Computed properties of VIrGa (P-62m)

The starting structure is a calculated one from the Open Quantum Materials Database.

How was it computed?
Our DFT code relaxed the cell in r2SCAN, with our DFT code's soft PAW datasets, plane waves to 500 eV, Gaussian smearing of 0.1 eV. That geometry also served for the hybrid HSE06 (our DFT code). A copy was also relaxed with PBEsol (our DFT code) and the machine-learned potential PET-OMat-S.

Computing times, on virtual CPUs of a shared AMD EPYC server
Method | k-points | One run
r2SCAN (our DFT code) | 5×5×11 | 62 s on 1 CPU
r2SCAN (VASP) | 5×5×11 | not given
PBEsol (our DFT code) | 5×5×11 | 37 s on 1 CPU
r2SCAN+rVV10 (our DFT code) | 5×5×11 | 38 s on 1 CPU
HSE06 (our DFT code) | 5×5×10 | 76 s on 6 CPUs
HISS (our DFT code) | 5×5×10 | 80 s on 6 CPUs
PET-OMat-S | n/a | under 1 s on 1 CPU
PBEsol+DMFT (w2dynamics) | 12×6×6 | not given
One run is the wall time to compute the 9-atom cell from scratch, at fixed geometry with those k-points, plus any analysis of its bands, orbitals and charges, which differs between methods. DMFT's k-points and times are for primitive cells, which can have fewer atoms, and one run covers its bands and all the iterations of its loop.

HSE06 tends to make a metal's bands too wide and its moments too large, so a GGA is often nearer to measurement. The density of states is a broadened average over interpolated bands, and can be 20% or more from the value at the Fermi level itself.

Where are the atoms?
data_VIrGa
_symmetry_space_group_name_H-M 'P-62m'
_symmetry_Int_Tables_number 189
_cell_length_a 7.204
_cell_length_b 7.204
_cell_length_c 2.796
_cell_angle_alpha 90
_cell_angle_beta 90
_cell_angle_gamma 120
loop_
_atom_site_label
_atom_site_fract_x
_atom_site_fract_y
_atom_site_fract_z
V1 0 0.3653 0
Ga1 0 0.7018 0.5
Ir1 0 0 0
Ir2 0.3333 0.6667 0.5

What does the calculation predict?
Property | Method and value
Formation energy (eV/atom) | r2SCAN gives −0.531, PBEsol gives −0.486, PET-OMat-S gives −0.448
Volume per atom (Å³) | r2SCAN gives 13.96, PBEsol gives 13.78, PET-OMat-S gives 14.29
Bulk modulus (GPa) | PBEsol gives 234, PET-OMat-S gives 201
Density of states at E_F (states/eV per atom) | r2SCAN gives 0.48, HSE06 gives 0.32, PBEsol gives 0.52
Shear modulus (GPa) | PBEsol gives 101, PET-OMat-S gives 82
Debye temperature from elasticity (K) | PBEsol gives 393, PET-OMat-S gives 357
Highest phonon at Γ (cm⁻¹) | PBEsol gives 299, PET-OMat-S gives 285

It has no band gap in r2SCAN, and the states at the Fermi level are mainly V d. It has none in HSE06 or HISS either. Dynamical mean-field theory (PBEsol+DMFT in w2dynamics; U = 4.9 eV and J = 0.64 eV on V d) describes the paramagnet at 600 K. Such results depend on U and J. The paramagnet is a Fermi liquid. It has a mass enhancement of 1.3 and no large unscreened d moment.

What is known of its stability?
At 0 K, PBEsol finds no imaginary vibration at the zone centre.